Relaxed structures: WMoSe4

A uniaxial stress strained WMoSe4 along [010]. Positive strain is tensile. Indices refer to the conventional cell of the ordered crystal (C2/m). On the hexagonal axes of the simpler crystal in which Mo and W aren't told apart, [010] is of the type <11-20>. The atoms and the rest of the lattice relaxed, so that the only stress is the imposed one.

WMoSe4 (C2/m), -1.5% uniaxial strain along [010], relaxed in PBE+D3(BJ) (VASP):
{"group": "C2/m", "cell": {"a": 26.195, "b": 3.231, "c": 5.698, "beta": 102.56}, "sites": [["Mo", "4i", 0.125, 0, 0.7931], ["Se", "4i", 0.059, 0.5, 0.8936], ["Se", "4i", 0.059, 0, 0.3944], ["Se", "4i", 0.191, 0, 0.5264], ["Se", "4i", 0.191, 0.5, 0.0255], ["W", "4i", 0.125, 0.5, 0.291]]}

WMoSe4 (C2/m), -3% uniaxial strain along [010], relaxed in PBE+D3(BJ) (VASP):
{"group": "C2/m", "cell": {"a": 26.258, "b": 3.182, "c": 5.712, "beta": 102.56}, "sites": [["Mo", "4i", 0.125, 0, 0.7935], ["Se", "4i", 0.0588, 0.5, 0.8949], ["Se", "4i", 0.0589, 0, 0.3959], ["Se", "4i", 0.1911, 0, 0.5282], ["Se", "4i", 0.1912, 0.5, 0.0272], ["W", "4i", 0.125, 0.5, 0.2913]]}

WMoSe4 (C2/m), -4.5% uniaxial strain along [010], relaxed in PBE+D3(BJ) (VASP):
{"group": "C2/m", "cell": {"a": 26.32, "b": 3.133, "c": 5.726, "beta": 102.56}, "sites": [["Mo", "4i", 0.125, 0, 0.7938], ["Se", "4i", 0.0587, 0.5, 0.896], ["Se", "4i", 0.0588, 0, 0.3972], ["Se", "4i", 0.1912, 0, 0.5297], ["Se", "4i", 0.1913, 0.5, 0.0286], ["W", "4i", 0.125, 0.5, 0.2913]]}

WMoSe4 (C2/m), -4.5% uniaxial strain along [010], other dimensions held, relaxed in PBE+D3(BJ) (VASP):
{"group": "C2/m", "cell": {"a": 26.13, "b": 3.133, "c": 5.682, "beta": 102.55}, "sites": [["Mo", "4i", 0.125, 0, 0.7935], ["Se", "4i", 0.0581, 0.5, 0.8948], ["Se", "4i", 0.0582, 0, 0.396], ["Se", "4i", 0.1919, 0, 0.5297], ["Se", "4i", 0.1919, 0.5, 0.0285], ["W", "4i", 0.125, 0.5, 0.2912]]}
